Triclinic ZnGaAlSe3Te from first principles

The starting structure is a calculated one from the Open Quantum Materials Database.

How was it computed?
Structure relaxed by r2SCAN in our DFT code. Also run on that structure: G0W0@r2SCAN (VASP). Relaxed separately: PBEsol (our DFT code).

Computing times, on virtual CPUs of a shared AMD EPYC server
Method | k-points | One run
r2SCAN (our DFT code) | 5×5×4 | 96 s on 1 CPU
PBEsol (our DFT code) | 5×5×4 | 66 s on 1 CPU
SCAN (VASP) | 5×5×4 | not given
r2SCAN0 (VASP) | 3×3×3 | not given
HSE06 (VASP) | 3×3×3 | not given
G0W0@r2SCAN (VASP) | 3×3×3 | not given
evGW@r2SCAN (VASP) | 2×2×2 | not given
One run is the wall time to compute the 7-atom cell from scratch, at fixed geometry with those k-points, plus any analysis of its bands, orbitals and charges, which differs between methods.

The G0W0@r2SCAN gap is rough, as its basis and k-mesh aren't fully converged. Spin-orbit coupling is left out of the properties listed below, though the crystal holds Te.

What does the calculation predict?
Property | r2SCAN | G0W0@r2SCAN | PBEsol
Band gap (eV) | 2.18 | 2.96 | 1.57
Formation energy (eV/atom) | −0.778 | n/a | −0.611
Volume per atom (Å³) | 25.93 | n/a | 25.16
Mean static permittivity | 9.5 | n/a | 10.7

In r2SCAN the gap is direct; the valence edge is mainly Se p and Te p. evGW@r2SCAN tends to overestimate gaps. The self-consistent evGW@r2SCAN in the program VASP gives a band gap of 3.19 eV. TM in the program VASP has no result, as its relaxation didn't settle in 14 steps.

What is known of its stability?
At 0 K, r2SCAN finds no imaginary vibration at the zone centre.

Where are the atoms?
{"space_group": "P1 (No. 1)", "abc_angstrom": [5.686, 5.711, 6.802], "angles": [113.34, 113.66, 91.16], "sites": [["Al", "1a", 0.4834, 0.519, 0.0027], ["Zn", "1a", 0.9997, 0.0011, 0.0005], ["Ga", "1a", 0.2265, 0.7424, 0.4879], ["Se", "1a", 0.1071, 0.6168, 0.743], ["Se", "1a", 0.3738, 0.3856, 0.2555], ["Se", "1a", 0.8581, 0.8812, 0.2547], ["Te", "1a", 0.6182, 0.1419, 0.7222]]}